Crystal record: Ga3Al5As3Sb5 (R3m)

The starting structure is that of AlSb (F-43m), with 3/8 of the Sb replaced by As and 3/8 of the Al replaced by Ga in one ordered arrangement.

Method
r2SCAN: meta-GGA DFT (our DFT code), gave the structure
HSE06: hybrid DFT (VASP), at the r2SCAN geometry

Computing times, on virtual CPUs of a shared AMD EPYC server
Method | k-points | One run
r2SCAN (our DFT code) | 6×6×6 | 2.1 min on 2 CPUs
r2SCAN+D3(BJ)+SOC (our DFT code) | 6×6×6 | 3 min on 4 CPUs
HSE06 (VASP) | 4×4×4 | not given
r2SCAN0+SOC (our DFT code) | 4×4×4 | 10 min on 16 CPUs
One run is the wall time to compute the 16-atom cell from scratch, at fixed geometry with those k-points, plus any analysis of its bands, orbitals and charges, which differs between methods. Semilocal runs correct the energies, forces and stresses of HSE06 (VASP) and r2SCAN0+SOC (our DFT code) for a coarse k-mesh, and a single run's time leaves them out.

Spin-orbit coupling is left out of the properties listed below, though the crystal holds Sb. The HSE06 k-mesh is coarse, which can put its gap about 0.1 eV off.

Structure
The crystal is trigonal (R3m). Its primitive cell in fractional coordinates:
a, b, c = 4.232, 4.232, 27.738 Å; α, β, γ = 90°, 94.38°, 120°
Al 0.0032 0.0016 0.0048
Al 0.2543 0.1271 0.3814
Al 0.9981 0.4991 0.4972
Al 0.742 0.871 0.613
Al 0.249 0.6245 0.8735
Ga 0.7569 0.3784 0.1353
Ga 0.5007 0.7504 0.2511
Ga 0.4955 0.2477 0.7432
As 0.4415 0.7208 0.1623
As 0.9386 0.4693 0.4079
As 0.6824 0.8412 0.5236
Sb 0.6928 0.3464 0.0391
Sb 0.1899 0.095 0.2849
Sb 0.4317 0.2159 0.6476
Sb 0.1847 0.5923 0.777
Sb 0.9388 0.9694 0.9082

Stability
At 0 K, the machine-learned potential PET-OMat-S finds no imaginary vibration in a supercell of 64 atoms.

Properties
Method | Band gap (eV) | Formation energy (eV/atom) | Volume per atom (Å³) | Bulk modulus (GPa)
r2SCAN | 0.07 | −0.332 | 26.79 | 60
HSE06 | 0.42 | n/a | n/a | n/a

The r2SCAN gap is so narrow that the bands may be crossed or inverted. r2SCAN0 typically makes a semiconductor's gap 0.7 eV too wide. The hybrid r2SCAN0+SOC in our DFT code disagrees on the band gap, giving 1.03 eV. VdW-DF2 in the program VASP disagrees on the volume per atom, giving 29.76 Å³.